Orthorhombic Hf3Ir2PdZnIn2 from first principles

Hf3Ir2PdZnIn2 was modelled from Zr3Ir2PdZnIn2 (Amm2) by replacing Zr by Hf.

Method
The geometry is from r2SCAN (VASP, 450 eV cutoff) under symmetry constraints. Values from PBEsol (VASP) and the machine-learned potential MACE-MPA-0 follow a separate relaxation.

Computing times, on virtual CPUs of a shared Intel Xeon server
Method | k-points | One run
r2SCAN (VASP) | 10×5×5 | not given
r2SCAN (GPAW) | 10×5×5 | 6.1 min on 8 CPUs
PBEsol (VASP) | 10×5×5 | not given
OFR2 (VASP) | 10×5×5 | not given
MACE-MPA-0 | n/a | under 1 s on 1 CPU
One run is the wall time to compute the 9-atom cell from scratch, at fixed geometry with those k-points, plus any analysis of its bands, orbitals and charges, which differs between methods.

The density of states is a broadened average over interpolated bands, and can be 20% or more from the value at the Fermi level itself.

Properties
Property | Method and value
Formation energy (eV/atom) | r2SCAN gives −0.740, PBEsol gives −0.669, MACE-MPA-0 gives −0.649
Volume per atom (Å³) | r2SCAN gives 17.94, PBEsol gives 17.61, MACE-MPA-0 gives 18.33
Bulk modulus (GPa) | MACE-MPA-0 gives 126
Density of states at E_F (states/eV per atom) | r2SCAN gives 0.54, PBEsol gives 0.58

It has no band gap in r2SCAN.

Stability
At 0 K, MACE-MPA-0 finds no imaginary vibration in a supercell of 36 atoms.

Structure
Orthorhombic, Amm2 (No. 38), with a = 3.240 Å, b = 13.110 Å, c = 7.604 Å
Zn 2b (1/2, 0, 0.300)
Hf 2a (0, 0, 0.998), 4d (0, 0.1916, 0.374)
Pd 2a (0, 0, 0.558)
In 4e (1/2, 0.3664, 0.220)
Ir 4e (1/2, 0.1663, 0.085)